Relaxed structures: CaHfAl5Sb5

Biaxial strain was applied to CaHfAl5Sb5 in the (010) plane. Positive strain is tensile. Indices refer to the conventional cell of the ordered crystal (Cm). The atoms and the rest of the lattice relaxed, so that the only stress is the imposed one.

CaHfAl5Sb5 (Cm), -0.5% biaxial strain in the (010) plane, relaxed in PBEsol (GPAW):
{"group": "Cm", "cell": {"a": 13.773, "b": 4.011, "c": 10.944, "beta": 116.47}, "sites": [["Al", "2a", 0.073, 0, 0.721], ["Al", "2a", 0.2777, 0.5, 0.7129], ["Al", "2a", 0.3588, 0.5, 0.5188], ["Al", "2a", 0.4037, 0.5, 0.2811], ["Al", "2a", 0.4397, 0, 0.7214], ["Ca", "2a", 0.0085, 0, 0.0022], ["Hf", "2a", 0.4991, 0, 0.4939], ["Sb", "2a", 0.0239, 0.5, 0.2412], ["Sb", "2a", 0.1641, 0, 0.5243], ["Sb", "2a", 0.2128, 0.5, 0.0548], ["Sb", "2a", 0.2473, 0, 0.3144], ["Sb", "2a", 0.2913, 0, 0.914]]}

CaHfAl5Sb5 (Cm), +0.5% biaxial strain in the (010) plane, relaxed in PBEsol (GPAW):
{"group": "Cm", "cell": {"a": 13.912, "b": 3.975, "c": 11.054, "beta": 116.47}, "sites": [["Al", "2a", 0.0735, 0, 0.7193], ["Al", "2a", 0.282, 0.5, 0.7131], ["Al", "2a", 0.3591, 0.5, 0.5185], ["Al", "2a", 0.4018, 0.5, 0.281], ["Al", "2a", 0.4411, 0, 0.7205], ["Ca", "2a", 0.0082, 0, 0.0029], ["Hf", "2a", 0.4982, 0, 0.4927], ["Sb", "2a", 0.0228, 0.5, 0.2424], ["Sb", "2a", 0.1639, 0, 0.5258], ["Sb", "2a", 0.2136, 0.5, 0.055], ["Sb", "2a", 0.2465, 0, 0.3164], ["Sb", "2a", 0.2891, 0, 0.9125]]}

CaHfAl5Sb5 (Cm), +1% biaxial strain in the (010) plane, relaxed in PBEsol (GPAW):
{"group": "Cm", "cell": {"a": 13.981, "b": 3.958, "c": 11.109, "beta": 116.47}, "sites": [["Al", "2a", 0.0739, 0, 0.7184], ["Al", "2a", 0.284, 0.5, 0.7131], ["Al", "2a", 0.3594, 0.5, 0.5185], ["Al", "2a", 0.4008, 0.5, 0.2809], ["Al", "2a", 0.442, 0, 0.7203], ["Ca", "2a", 0.008, 0, 0.0033], ["Hf", "2a", 0.4977, 0, 0.492], ["Sb", "2a", 0.0222, 0.5, 0.2429], ["Sb", "2a", 0.1639, 0, 0.5265], ["Sb", "2a", 0.2139, 0.5, 0.055], ["Sb", "2a", 0.2462, 0, 0.3175], ["Sb", "2a", 0.288, 0, 0.9118]]}

CaHfAl5Sb5 (Cm), +1% biaxial strain in the (010) plane, other dimensions held, relaxed in PBEsol (GPAW):
{"group": "Cm", "cell": {"a": 13.981, "b": 3.993, "c": 11.109, "beta": 116.47}, "sites": [["Al", "2a", 0.0728, 0, 0.7179], ["Al", "2a", 0.284, 0.5, 0.713], ["Al", "2a", 0.3593, 0.5, 0.5175], ["Al", "2a", 0.4019, 0.5, 0.2811], ["Al", "2a", 0.4414, 0, 0.7194], ["Ca", "2a", 0.0082, 0, 0.0037], ["Hf", "2a", 0.4978, 0, 0.492], ["Sb", "2a", 0.0224, 0.5, 0.243], ["Sb", "2a", 0.1638, 0, 0.527], ["Sb", "2a", 0.2144, 0.5, 0.0558], ["Sb", "2a", 0.2468, 0, 0.318], ["Sb", "2a", 0.2871, 0, 0.9117]]}
